Relaxed structures: TaWCr2

The amount of Hf in TaWCr2 was varied, by putting it in place of one Ta atom in cells of 32 and 16 atoms. In each cell the atoms and the lattice relaxed.

TaWCr2 (P4/mmm), relaxed in PBEsol (our DFT code):
{"group": "P4/mmm", "cell": {"a": 4.281, "c": 3.026}, "sites": [["Cr", "2e", 0, 0.5, 0.5], ["Ta", "1a", 0, 0, 0], ["W", "1c", 0.5, 0.5, 0]]}

TaWCr2 (P4/mmm), relaxed in MS-PBEl (VASP):
{"group": "P4/mmm", "cell": {"a": 4.294, "c": 3.036}, "sites": [["Cr", "2e", 0, 0.5, 0.5], ["Ta", "1a", 0, 0, 0], ["W", "1c", 0.5, 0.5, 0]]}

TaWCr2 (P4/mmm), relaxed in r2SCAN+rVV10 (our DFT code):
{"group": "P4/mmm", "cell": {"a": 4.294, "c": 3.036}, "sites": [["Cr", "2e", 0, 0.5, 0.5], ["Ta", "1a", 0, 0, 0], ["W", "1c", 0.5, 0.5, 0]]}

TaWCr2 (P4/mmm), relaxed in HSE06 (our DFT code):
{"group": "P4/mmm", "cell": {"a": 4.294, "c": 3.034}, "sites": [["Cr", "2e", 0, 0.5, 0.5], ["Ta", "1a", 0, 0, 0], ["W", "1c", 0.5, 0.5, 0]]}

Hf substituting for Ta in TaWCr2 (P4/mmm), 12.5% Hf, relaxed in r2SCAN (our DFT code):
{"group": "I4/mmm", "cell": {"a": 8.624, "c": 12.195}, "sites": [["Cr", "16n", 0, 0.2495, 0.3752], ["Cr", "16n", 0, 0.2525, 0.1263], ["Hf", "2a", 0, 0, 0], ["Ta", "2b", 0, 0, 0.5], ["Ta", "4c", 0, 0.5, 0], ["Ta", "4d", 0, 0.5, 0.25], ["Ta", "4e", 0, 0, 0.2506], ["W", "8f", 0.25, 0.25, 0.25], ["W", "8h", 0.2493, 0.2493, 0.5]]}

Hf substituting for Ta in TaWCr2 (P4/mmm), 12.5% Hf, relaxed in PBEsol (our DFT code):
{"group": "I4/mmm", "cell": {"a": 8.574, "c": 12.127}, "sites": [["Cr", "16n", 0, 0.2496, 0.3752], ["Cr", "16n", 0, 0.2523, 0.1262], ["Hf", "2a", 0, 0, 0], ["Ta", "2b", 0, 0, 0.5], ["Ta", "4c", 0, 0.5, 0], ["Ta", "4d", 0, 0.5, 0.25], ["Ta", "4e", 0, 0, 0.2506], ["W", "8f", 0.25, 0.25, 0.25], ["W", "8h", 0.2493, 0.2493, 0.5]]}

Hf substituting for Ta in TaWCr2 (P4/mmm), 12.5% Hf, relaxed in MS-PBEl (VASP):
{"group": "I4/mmm", "cell": {"a": 8.599, "c": 12.165}, "sites": [["Cr", "16n", 0, 0.2495, 0.3752], ["Cr", "16n", 0, 0.2524, 0.1262], ["Hf", "2a", 0, 0, 0], ["Ta", "2b", 0, 0, 0.5], ["Ta", "4c", 0, 0.5, 0], ["Ta", "4d", 0, 0.5, 0.25], ["Ta", "4e", 0, 0, 0.2506], ["W", "8f", 0.25, 0.25, 0.25], ["W", "8h", 0.2493, 0.2493, 0.5]]}

Hf substituting for Ta in TaWCr2 (P4/mmm), 12.5% Hf, relaxed in r2SCAN+rVV10 (our DFT code):
{"group": "I4/mmm", "cell": {"a": 8.601, "c": 12.163}, "sites": [["Cr", "16n", 0, 0.2495, 0.3752], ["Cr", "16n", 0, 0.2524, 0.1262], ["Hf", "2a", 0, 0, 0], ["Ta", "2b", 0, 0, 0.5], ["Ta", "4c", 0, 0.5, 0], ["Ta", "4d", 0, 0.5, 0.25], ["Ta", "4e", 0, 0, 0.2505], ["W", "8f", 0.25, 0.25, 0.25], ["W", "8h", 0.2493, 0.2493, 0.5]]}

Hf substituting for Ta in TaWCr2 (P4/mmm), 12.5% Hf, relaxed in HSE06 (our DFT code):
{"group": "I4/mmm", "cell": {"a": 8.603, "c": 12.165}, "sites": [["Cr", "16n", 0, 0.2493, 0.3753], ["Cr", "16n", 0, 0.2528, 0.1264], ["Hf", "2a", 0, 0, 0], ["Ta", "2b", 0, 0, 0.5], ["Ta", "4c", 0, 0.5, 0], ["Ta", "4d", 0, 0.5, 0.25], ["Ta", "4e", 0, 0, 0.2506], ["W", "8f", 0.25, 0.25, 0.25], ["W", "8h", 0.2492, 0.2492, 0.5]]}

Hf substituting for Ta in TaWCr2 (P4/mmm), 25% Hf, relaxed in r2SCAN (our DFT code):
{"group": "I4/mmm", "cell": {"a": 6.108, "c": 12.217}, "sites": [["Cr", "16m", 0.2479, 0.2479, 0.374], ["Hf", "2a", 0, 0, 0], ["Ta", "2b", 0, 0, 0.5], ["Ta", "4e", 0, 0, 0.2505], ["W", "4c", 0, 0.5, 0], ["W", "4d", 0, 0.5, 0.25]]}

Hf substituting for Ta in TaWCr2 (P4/mmm), 25% Hf, relaxed in PBEsol (our DFT code):
{"group": "I4/mmm", "cell": {"a": 6.075, "c": 12.139}, "sites": [["Cr", "16m", 0.248, 0.248, 0.374], ["Hf", "2a", 0, 0, 0], ["Ta", "2b", 0, 0, 0.5], ["Ta", "4e", 0, 0, 0.2505], ["W", "4c", 0, 0.5, 0], ["W", "4d", 0, 0.5, 0.25]]}

Hf substituting for Ta in TaWCr2 (P4/mmm), 25% Hf, relaxed in MS-PBEl (VASP):
{"group": "I4/mmm", "cell": {"a": 6.095, "c": 12.171}, "sites": [["Cr", "16m", 0.2479, 0.2479, 0.374], ["Hf", "2a", 0, 0, 0], ["Ta", "2b", 0, 0, 0.5], ["Ta", "4e", 0, 0, 0.2506], ["W", "4c", 0, 0.5, 0], ["W", "4d", 0, 0.5, 0.25]]}

Hf substituting for Ta in TaWCr2 (P4/mmm), 25% Hf, relaxed in r2SCAN+rVV10 (our DFT code):
{"group": "I4/mmm", "cell": {"a": 6.092, "c": 12.183}, "sites": [["Cr", "16m", 0.2479, 0.2479, 0.374], ["Hf", "2a", 0, 0, 0], ["Ta", "2b", 0, 0, 0.5], ["Ta", "4e", 0, 0, 0.2505], ["W", "4c", 0, 0.5, 0], ["W", "4d", 0, 0.5, 0.25]]}

Hf substituting for Ta in TaWCr2 (P4/mmm), 25% Hf, relaxed in HSE06 (our DFT code):
{"group": "I4/mmm", "cell": {"a": 6.095, "c": 12.182}, "sites": [["Cr", "16m", 0.2477, 0.2477, 0.3739], ["Hf", "2a", 0, 0, 0], ["Ta", "2b", 0, 0, 0.5], ["Ta", "4e", 0, 0, 0.2508], ["W", "4c", 0, 0.5, 0], ["W", "4d", 0, 0.5, 0.25]]}
